Relaxed structures: TiO2

Films of TiO2 with (010) faces were cut to different thicknesses. Each has the bulk's composition, and bare surfaces. The in-plane lattice was held at the bulk's, and all atoms relaxed.

The (010) surface of TiO2 (P21/c), 4.9 Å film, relaxed in PBEsol (GPAW):
12
Lattice="5.0062 0.0013 0 -0.8328 4.7157 0 0 0 17.3376" pbc="T T F"
O 1.423 2.886 6.478
O -0.561 4.423 6.769
Ti 3.129 3.199 6.953
O 4.086 1.889 7.682
Ti 0.608 3.656 7.966
O 2.501 3.921 8.523
O 1.672 0.796 8.815
Ti 3.565 1.061 9.371
O 0.087 2.828 9.656
Ti 1.044 1.518 10.385
O 4.734 0.294 10.569
O 2.751 1.831 10.86

The (010) surface of TiO2 (P21/c), 7.3 Å film, relaxed in PBEsol (GPAW):
18
Lattice="5.0062 0.0013 0 -0.8328 4.7157 0 0 0 19.7709" pbc="T T F"
O 0.104 4.226 6.402
O 2.011 2.443 6.554
Ti 3.534 3.41 6.738
O 2.632 4.643 7.706
Ti 1.028 3.433 7.834
O 4.376 2.365 7.971
Ti 3.256 1.171 9.168
O 1.566 0.015 9.34
O 1.835 2.345 9.31
O 4.069 0.016 10.431
O 4.338 2.346 10.461
Ti 0.753 1.171 10.603
O 1.873 2.365 11.8
Ti 3.531 3.434 11.937
O 0.129 4.642 12.065
Ti 1.031 3.41 13.033
O 4.514 2.443 13.216
O 2.607 4.227 13.369

The (010) surface of TiO2 (P21/c), 9.7 Å film, relaxed in PBEsol (GPAW):
24
Lattice="5.0062 0.0013 0 -0.8328 4.7157 0 0 0 22.2041" pbc="T T F"
Ti 3.451 3.369 6.782
O 0.067 4.199 6.76
O 2.09 2.169 7.377
O 4.498 2.09 7.627
O 2.556 4.514 7.791
Ti 0.874 3.374 8.303
Ti 3.299 1.373 8.991
O 1.61 0.324 9.395
O -0.328 2.651 9.868
O 2.154 2.653 9.94
O 4.131 0.313 10.298
Ti 0.812 1.306 10.809
Ti 3.362 3.411 11.395
O 0.042 4.404 11.906
O 2.019 2.064 12.264
O 4.502 2.066 12.336
O 2.563 4.393 12.809
Ti 0.875 3.344 13.213
Ti 3.299 1.343 13.901
O 1.617 0.203 14.413
O -0.325 2.627 14.577
O 2.084 2.548 14.827
O 4.107 0.518 15.444
Ti 0.723 1.348 15.422
